Relaxed structures: In4Se3S

One point defect at a time was put into In4Se3S: In vacancy (site 4 of 4); H interstitial. The perfect cell has 32 atoms. Its lattice was held, and the atoms relaxed.

In4Se3S (P3m1), relaxed in rev-vdW-DF2 (VASP):
{"group": "P3m1", "cell": {"a": 4.017, "c": 16.607}, "sites": [["In", "1b", "1/3", "2/3", 0.0896], ["In", "1b", "1/3", "2/3", 0.9207], ["In", "1c", "2/3", "1/3", 0.4133], ["In", "1c", "2/3", "1/3", 0.5819], ["S", "1a", 0, 0, 0.1571], ["Se", "1a", 0, 0, 0.8419], ["Se", "1b", "1/3", "2/3", 0.3347], ["Se", "1b", "1/3", "2/3", 0.6608]]}

A neutral In vacancy (site 4 of 4) in In4Se3S (P3m1), 32-atom cell, spin-polarized, relaxed in rev-vdW-DF2 (VASP):
31
Lattice="8.0345 0 0 -4.0173 6.9581 0 0 0 16.6072" pbc="T T T"
In 5.95 1.106 1.586
In 0.007 4.729 1.586
In 3.894 4.709 1.596
Se 3.504 0.295 1.926
Se 0.053 0.121 2.643
Se 1.929 3.371 2.643
Se 5.971 3.509 2.727
Se 2.048 1.136 5.611
Se 6.04 1.13 5.627
Se 0.031 4.639 5.627
Se 4.02 4.636 5.632
In 0.033 2.299 6.892
In 4.04 2.31 6.92
In -1.991 5.782 6.92
In 2.027 5.786 6.959
In -0.031 2.336 9.715
In 4.099 2.343 9.736
In -1.989 5.714 9.736
In 2.033 5.783 9.767
Se 2.036 1.143 10.992
Se 6.056 1.149 11.08
Se 0.023 4.616 11.08
Se 4.038 4.625 11.095
In 2.097 1.107 13.934
S -2.006 3.476 14.04
S 2.061 3.574 14.048
S 0.212 6.835 14.023
S 3.96 6.863 14.048
In 6.089 1.235 15.345
In -0.035 4.544 15.345
In 4.114 4.582 15.369

A neutral H interstitial in In4Se3S (P3m1), 32-atom cell, spin-polarized, relaxed in rev-vdW-DF2 (VASP):
33
Lattice="8.0345 0 0 -4.0173 6.9581 0 0 0 16.6072" pbc="T T T"
In 2.294 1.323 1.223
In 5.741 1.323 1.223
In 4.017 4.292 1.22
In 0 4.637 1.309
Se 4.017 6.948 2.129
Se -1.96 3.502 2.718
Se 1.96 3.502 2.718
Se 0 6.904 2.715
H 4.017 6.948 3.635
Se 1.991 1.151 5.62
Se 6.043 1.151 5.62
Se 0 4.641 5.633
Se 4.017 4.661 5.62
In 4.017 2.321 6.906
In 0 2.325 6.952
In -2.006 5.799 6.954
In 2.006 5.799 6.954
In 0 2.323 9.75
In 4.017 2.322 9.717
In -2.007 5.8 9.751
In 2.007 5.8 9.751
Se 2.017 1.167 11.041
Se 6.017 1.167 11.041
Se 4.017 4.632 11.041
Se 0 4.641 11.054
S 0 0.004 13.939
S -1.995 3.488 13.959
S 1.995 3.488 13.959
S 0 6.943 13.96
In 2.013 1.164 15.044
In 6.021 1.164 15.044
In 4.017 4.637 15.043
In 0 4.639 15.098
